Relaxed structures: Cs2AgInBr6

In Cs2AgInBr6, every Br atom was replaced by Cl or I. Each began in the structure of Cs2AgInBr6, and the atoms and the lattice relaxed within its symmetry.

Cs2AgInCl6 (Fm-3m), relaxed in PBE (GPAW):
{"group": "Fm-3m", "cell": {"a": 10.646}, "sites": [["Ag", "4b", 0, 0, 0.5], ["Cl", "24e", 0, 0, 0.2409], ["Cs", "8c", 0.25, 0.25, 0.25], ["In", "4a", 0, 0, 0]]}

Cs2AgInI6 (Fm-3m), unstable to distortion according to a learned potential, relaxed in PBE (GPAW):
{"group": "Fm-3m", "cell": {"a": 12.027}, "sites": [["Ag", "4b", 0, 0, 0.5], ["Cs", "8c", 0.25, 0.25, 0.25], ["I", "24e", 0, 0, 0.248], ["In", "4a", 0, 0, 0]]}

Cs2AgInCl6 (Fm-3m), held on the lattice of Cs2AgInBr6, relaxed in PBE (GPAW):
{"group": "Fm-3m", "cell": {"a": 11.211}, "sites": [["Ag", "4b", 0, 0, 0.5], ["Cl", "24e", 0, 0, 0.2332], ["Cs", "8c", 0.25, 0.25, 0.25], ["In", "4a", 0, 0, 0]]}
